Relaxed structures: Rh2Pd

In Rh2Pd, every Pd atom was replaced by Ni, Ag or Au. Each began in the structure of Rh2Pd, and the atoms and the lattice relaxed within its symmetry.

Rh2Pd (P-3m1), relaxed in PBEsol (VASP):
{"group": "P-3m1", "cell": {"a": 2.694, "c": 6.605}, "sites": [["Pd", "1a", 0, 0, 0], ["Rh", "2d", "1/3", "2/3", 0.339]]}

Rh2Ag (P-3m1), relaxed in PBEsol (VASP):
{"group": "P-3m1", "cell": {"a": 2.715, "c": 6.804}, "sites": [["Ag", "1a", 0, 0, 0], ["Rh", "2d", "1/3", "2/3", 0.3461]]}

Rh2Au (P-3m1), relaxed in PBEsol (VASP):
{"group": "P-3m1", "cell": {"a": 2.746, "c": 6.745}, "sites": [["Au", "1a", 0, 0, 0], ["Rh", "2d", "1/3", "2/3", 0.3462]]}

Rh2Ag (P-3m1), held on the lattice of Rh2Pd, relaxed in PBEsol (VASP):
{"group": "P-3m1", "cell": {"a": 2.694, "c": 6.605}, "sites": [["Ag", "1a", 0, 0, 0], ["Rh", "2d", "1/3", "2/3", 0.344]]}
